Crystal record: RbKNaTiOF5 (Imm2)

RbKNaTiOF5 was built from K2NaTiOF5 (I4mm) by replacing 50% of the K by Rb in an ordered pattern.

How was it computed?
Our DFT code relaxed the cell in r2SCAN, with our DFT code's soft PAW datasets, plane waves to 500 eV, Gaussian smearing of 0.02 eV. That geometry also served for the hybrid HSE06 (our DFT code). A copy was also relaxed with PBEsol (our DFT code).

Computing times, on virtual CPUs of a shared AMD EPYC server
Method | k-points | One run
r2SCAN (our DFT code) | 6×6×6 | 63 s on 1 CPU
PBEsol (our DFT code) | 6×6×6 | 32 s on 1 CPU
r2SCAN+D3(BJ) (our DFT code) | 6×6×6 | 42 s on 1 CPU
r2SCANh (VASP) | 3×3×3 | not given
HSE06 (our DFT code) | 3×3×3 | 35 s on 1 CPU
HSE06+BSE (VASP) | 5×5×5 | not given
One run is the wall time to compute the 10-atom cell from scratch, at fixed geometry with those k-points, plus any analysis of its bands, orbitals and charges, which differs between methods. The time of a method with +BSE in its name includes its semilocal bands and screening, but not the run whose gap it borrows.

Where are the atoms?
The crystal is orthorhombic (Imm2). Its primitive cell in POSCAR format:
RbKNaTiOF5
1.0
-2.9557 2.9635 4.2124
2.9557 -2.9635 4.2124
2.9557 2.9635 -4.2124
O F Na Rb K Ti
1 5 1 1 1 1
Direct
0.9681 0.9681 0
0.5165 0.5165 0
0.9724 0.9712 0.4601
0.9724 0.5123 0.0012
0.5111 0.5123 0.5399
0.5111 0.9712 0.9988
0.248 0.248 0
0.5006 0.0006 0.5
0.0057 0.5057 0.5
0.7669 0.7669 0

What is known of its stability?
At 0 K, r2SCAN finds no imaginary vibration at the zone centre.

What does the calculation predict?
Property | r2SCAN | HSE06 | PBEsol
Band gap (eV) | 4.55 | 6.07 | 4.15
Formation energy (eV/atom) | −3.307 | n/a | −3.059
Volume per atom (Å³) | 14.76 | n/a | 14.82
Mean static permittivity | 7.8 | n/a | 9.9
Bulk modulus (GPa) | n/a | n/a | 44
Long-wavelength refractive index | 1.51 | n/a | 1.54

In r2SCAN the gap is direct; the valence edge is mainly O p; the conduction edge is mainly Ti d. TM in the program VASP has no result, as its relaxation didn't settle in 14 steps. Excitons were added by the Bethe-Salpeter equation (HSE06+BSE, in VASP), on PBEsol bands moved rigidly to the gap of HSE06. In tests, such excitons' binding energies lay up to 35% above those of published calculations. The ions are held still. In a polar crystal their screening weakens the real binding, at times severalfold if it is well under 1 eV. HSE06's gap is often 1 to 3 eV too narrow in a wide-gap crystal, and about 1 eV in a thin film, which puts the excitons too low by as much, and an index up to 15% too high. In HSE06+BSE, the lowest direct exciton's binding energy is 3.89 eV and the lowest bright exciton's energy is 4.76 eV. The binding energy counts from the smallest direct gap, and that exciton is dark or weak.